Computed properties of Hf2TiNbN4 (Pmmm)

The starting structure is that of HfN (Fm-3m), with 1/4 of the Hf replaced by Nb and 1/4 of the Hf replaced by Ti in one ordered arrangement.

Method
Quantum ESPRESSO relaxed the cell in PBEsol, with GBRV 1.5 ultrasoft PBEsol pseudopotentials, cutoffs of 45 Ry for the orbitals and 360 Ry for the density, and Gaussian smearing of 0.1 eV. A copy was also relaxed with the machine-learned potential PET-OMat-S.

Computing times, on virtual CPUs of a shared server
Method | k-points | One run
PBEsol (Quantum ESPRESSO) | 12×9×6 | 2.1 min on 4 CPUs
revTPSS (VASP) | 12×9×6 | not given
PET-OMat-S | n/a | under 1 s on 1 CPU
One run is the wall time to compute the 8-atom cell from scratch, at fixed geometry with those k-points, plus any analysis of its bands, orbitals and charges, which differs between methods.

The density of states is a broadened average over interpolated bands, and can be 20% or more from the value at the Fermi level itself.

Structure
Orthorhombic, Pmmm (No. 47), with a = 3.106 Å, b = 4.405 Å, c = 6.250 Å
N 2r (0, 1/2, 0.239), 1b (1/2, 0, 0), 1d (1/2, 0, 1/2)
Ti 1f (1/2, 1/2, 0)
Nb 1h (1/2, 1/2, 1/2)
Hf 2q (0, 0, 0.249)

Properties
Property | Method and value
Formation energy (eV/atom) | PBEsol gives −1.758, PET-OMat-S gives −1.587
Volume per atom (Å³) | PBEsol gives 10.69, PET-OMat-S gives 11.03
Bulk modulus (GPa) | PET-OMat-S gives 275
Density of states at E_F (states/eV per atom) | PBEsol gives 0.38

It has no band gap in PBEsol, and the states at the Fermi level are mainly Ti d and Nb d.

Stability
At 0 K, PET-OMat-S finds it unstable, with imaginary vibration in a supercell of 32 atoms (down to 120i cm⁻¹).